Relaxed structures: KBiSSe

In KBiSSe, a fraction x of the S atoms was replaced by Te. Every composition used one cell of 12 atoms with 3 of these sites, and the atoms and the lattice relaxed.

KBiSSe (R3m), relaxed in optB86b-vdW (VASP):
{"group": "R3m", "cell": {"a": 4.191, "c": 22.543}, "sites": [["Bi", "3a", 0, 0, 0.4931], ["K", "3a", 0, 0, 0.0004], ["S", "3a", 0, 0, 0.7574], ["Se", "3a", 0, 0, 0.235]]}

K3Bi3TeS2Se3 (Cm), relaxed in PBEsol (our DFT code):
{"group": "Cm", "cell": {"a": 7.335, "b": 12.724, "c": 8.021, "beta": 107.94}, "sites": [["Bi", "2a", 0.4851, 0, 0.489], ["Bi", "4b", 0.0017, 0.1727, 0.4874], ["K", "2a", 0.0253, 0, 0.9946], ["K", "4b", 0.4833, 0.1793, 0.9893], ["S", "4b", 0.2605, 0.1685, 0.2865], ["Se", "2a", 0.2326, 0, 0.7031], ["Se", "4b", 0.2357, 0.3396, 0.7031], ["Te", "2a", 0.2519, 0.5, 0.2529]]}

K3Bi3TeS2Se3 (Cm), relaxed in optB86b-vdW (VASP):
{"group": "Cm", "cell": {"a": 7.384, "b": 12.813, "c": 8.041, "beta": 108.01}, "sites": [["Bi", "2a", 0.4853, 0, 0.4885], ["Bi", "4b", 0.0014, 0.1726, 0.4874], ["K", "2a", 0.0273, 0, 0.9954], ["K", "4b", 0.4825, 0.1798, 0.9897], ["S", "4b", 0.2596, 0.1687, 0.2838], ["Se", "2a", 0.2345, 0, 0.7053], ["Se", "4b", 0.2358, 0.3401, 0.7053], ["Te", "2a", 0.2516, 0.5, 0.2506]]}

K3Bi3Te2SSe3 (Cm), relaxed in PBEsol (our DFT code):
{"group": "Cm", "cell": {"a": 7.457, "b": 12.927, "c": 8.187, "beta": 107.85}, "sites": [["Bi", "2a", 0.3213, 0.5, 0.5037], ["Bi", "4b", 0.3404, 0.1605, 0.502], ["K", "2a", 0.3588, 0, 0.0265], ["K", "4b", 0.3306, 0.3425, 0.0205], ["S", "2a", 0.0688, 0.5, 0.6992], ["Se", "2a", 0.0953, 0, 0.2956], ["Se", "4b", 0.1001, 0.3281, 0.2955], ["Te", "4b", 0.0782, 0.1657, 0.7334]]}
